Cubic Y6In2NO from first principles

The starting structure is a calculated one from the Alexandria database (agm002347146).

Structure relaxed by r2SCAN in our DFT code. Relaxed separately: PBEsol (our DFT code), the machine-learned potential SevenNet-l3i5 and the hybrid HSE06 (our DFT code).

Computing times, on virtual CPUs of a shared AMD EPYC server
Method | k-points | One run
r2SCAN (our DFT code) | 6×6×6 | 32 s on 1 CPU
r2SCAN (VASP) | 6×6×6 | not given
PBEsol (our DFT code) | 6×6×6 | 19 s on 1 CPU
r2SCAN (our DFT code, second run) | 6×6×6 | 24 s on 1 CPU
HSE06 (our DFT code) | 6×6×6 | 24 s on 8 CPUs
HISS (our DFT code) | 6×6×6 | 31 s on 8 CPUs
SevenNet-l3i5 | n/a | under 1 s on 1 CPU
One run is the wall time to compute the 10-atom cell from scratch, at fixed geometry with those k-points, plus any analysis of its bands, orbitals and charges, which differs between methods.

HSE06 tends to make a metal's bands too wide and its moments too large, so a GGA is often nearer to measurement. The density of states is a broadened average over interpolated bands, and can be 20% or more from the value at the Fermi level itself. The k-mesh alone can make changes of about 3% in the density of states, so its trend here is hardly resolved.

The crystal is cubic (Fm-3m). Its primitive cell in POSCAR format:
Y6In2NO
1.0
0 4.7897 4.7897
4.7897 0 4.7897
4.7897 4.7897 0
N O Y In
1 1 6 2
Direct
0.5 0.5 0.5
0 0 0
0.7477 0.2523 0.2523
0.2523 0.7477 0.7477
0.2523 0.7477 0.2523
0.7477 0.2523 0.7477
0.2523 0.2523 0.7477
0.7477 0.7477 0.2523
0.25 0.25 0.25
0.75 0.75 0.75

At 0 K, PBEsol finds no imaginary vibration at the zone centre, though SevenNet-l3i5 finds it unstable, with imaginary vibration at the zone centre (down to 45i cm⁻¹).

Formation energy (eV/atom): r2SCAN gives −1.412, PBEsol gives −1.344, SevenNet-l3i5 gives −1.295, HSE06 gives −1.337
Bulk modulus (GPa): PBEsol gives 92, SevenNet-l3i5 gives 84, HSE06 gives 89
Density of states within 0.4 eV of E_F (states/eV per atom): r2SCAN gives 0.46, PBEsol gives 0.45, HSE06 gives 0.40
Shear modulus (GPa): PBEsol gives 64, SevenNet-l3i5 gives 35, HSE06 gives 64